Magnetic moments of Sr4Co2O7 (Cmce)

The starting structure is that of Ca4Mn2O7 (Cmce), with Mn replaced by Co, and Ca replaced by Sr.

Method
VASP relaxed the atoms and the lattice in PBE+U, with PBE PAW potentials (O, Co, Sr_sv), a 520 eV cutoff, Gaussian smearing of 0.05 eV, U = 3.32 eV on Co d and 5×5×2 k-points along the computed cell's own vectors. r2SCAN was run once at that geometry, with no U, from the same starting spins. The spins are collinear and spin–orbit coupling is left out, so no moment has an orbital part. An atom's moment is the part within a sphere round it, so the atoms' moments needn't add up to the cell's. In a test, such moments on V to Ni lay typically 0.2 to 0.4 μB from measured ordered moments. In a test, a search of spin orders like the one below ended with antiparallel spins for three in four known antiferromagnets, and with parallel ones for seven in eight ferromagnets.

Computing times, on virtual CPUs of a shared Intel Xeon server
Method | k-points | Work | Runs | Total CPU time
PBE+U (VASP) | 5×5×2 | 1 cell of 26 atoms, relaxed | 23 | 54 h
r2SCAN (VASP) | 5×5×2 | 1 cell of 26 atoms, fixed geometry | 1 | 3.1 h
A total includes any relaxation, mostly from another method's geometry, and further runs for band edges, spin states, other properties or references, whose cells and meshes can differ.

The PBE+U formation energy is against the pure elements, each relaxed by the same method but with no U on Co. It includes the fitted corrections of Wang et al. (2021) that the Materials Project uses: −0.687 eV for each O and −1.638 eV for each Co. In a test on known compounds, such values lay typically 0.05 eV per atom from measured enthalpies, and over 0.18 in one case of ten. It doesn't show whether the crystal is stable against other compounds.

Structure
The crystal is orthorhombic, Cmce (No. 64), with a = 12.531 Å, b = 5.518 Å, c = 10.732 Å. These and the sites are of the conventional cell, and the computed one has 26 atoms.

Element | Site | Position | Spin moment in PBE+U (μB) | Spin moment in r2SCAN (μB)
O | 4b | 0, 0, 1/2 | −0.01 | 0.02
O | 8f | 0, 0.0270, 0.2229 | 0.02 | 0.07
O | 16g | 0.3457, 0.2724, 0.1169 | −0.01 | 0.01
Co | 8f | 0, 0.2560, 0.3723 | 1.95 | 1.84
Sr | 16g | 0.1453, 0.2793, 0.1265 | 0.00 | 0.00

Results
Property | Method and value
Net spin moment of the 26-atom cell | PBE+U gives 8.00 μB, r2SCAN gives 8.00 μB
Formation energy | PBE+U gives −2.451 eV/atom
Volume | PBE+U gives 14.27 Å³ per atom

In PBE+U the state given has parallel spins, and a gap at the computed k-points. Its spins started with sizes of 0.6 μB on Co. The crystal was first relaxed from a start with parallel spins, and two other patterns of signs were then tried at that geometry. The first state is the one given. The nearest other had antiparallel spins that cancel, and lay 5 meV per atom of Co above it. So small a difference leaves the true order open. The same was done from high starting moments on Co, which ended 32 meV per atom higher, with up to 3.0 μB on Co. The relaxation kept the symmetry of the atoms and their starting spins. Any distortions of under 0.02 Å were then averaged out.